Relaxed structures: HfTi3O8

The amount of N in HfTi3O8 was varied, by putting it in place of one O atom (site 1 of 4) in cells of 24 and 12 atoms. In each cell the atoms and the lattice relaxed.

HfTi3O8 (P2/m), relaxed in LDA (Quantum ESPRESSO):
{"group": "P2/m", "cell": {"a": 4.601, "b": 3.0, "c": 9.213, "beta": 90.11}, "sites": [["Hf", "1d", 0.5, 0, 0], ["O", "2m", 0.1894, 0, 0.1626], ["O", "2m", 0.1953, 0, 0.6462], ["O", "2n", 0.2895, 0.5, 0.8951], ["O", "2n", 0.3077, 0.5, 0.4038], ["Ti", "1g", 0.5, 0, 0.5], ["Ti", "2n", 0.001, 0.5, 0.2585]]}

N substituting for O (site 1 of 4) in HfTi3O8 (P2/m), 6.25% N, relaxed in LDA (Quantum ESPRESSO):
24
Lattice="-4.6056 -3.0065 -0.0015 4.6056 -3.0065 0.0015 0.0028 -3.0065 9.2495" pbc="T T T"
O -1.338 -4.51 0.976
N -1.303 -1.503 1.009
O -3.717 -2.995 1.5
O 0.888 -3.018 1.501
Ti 0.005 -4.51 2.363
Ti -0.044 -1.503 2.408
O -0.88 -6.007 3.294
O -0.88 -3.013 3.294
O 1.42 -4.51 3.738
O -3.142 -4.51 3.754
Ti -2.314 -3.015 4.621
Ti 2.292 -2.998 4.622
O -1.408 -4.51 5.528
O 3.197 -4.51 5.521
O 0.901 -6.012 5.979
O 0.901 -3.007 5.979
Ti -0.013 -7.516 6.842
Ti -0.007 -4.51 6.85
O -0.874 -6.015 7.743
O 3.732 -6.01 7.745
O 1.326 -7.516 8.269
O 1.317 -4.51 8.261
Hf -2.314 -6.016 9.224
Hf 2.291 -6.01 9.225

N substituting for O (site 1 of 4) in HfTi3O8 (P2/m), 12.5% N, spin-polarized, relaxed in LDA (Quantum ESPRESSO):
12
Lattice="0 -3.0046 0 -4.6205 0 -0.0259 -0.0515 0 -9.3057" pbc="T T T"
N -1.344 -1.502 -8.312
O -3.738 0 -7.8
Ti -0.045 -1.502 -6.893
O -0.904 0 -5.99
O -3.182 -1.502 -5.529
Ti -2.353 0 -4.67
O -1.428 -1.502 -3.75
O -3.737 0 -3.307
Ti -0.05 -1.502 -2.44
O -0.902 0 -1.525
O -3.333 -1.502 -1.018
Hf -2.37 0 -0.077
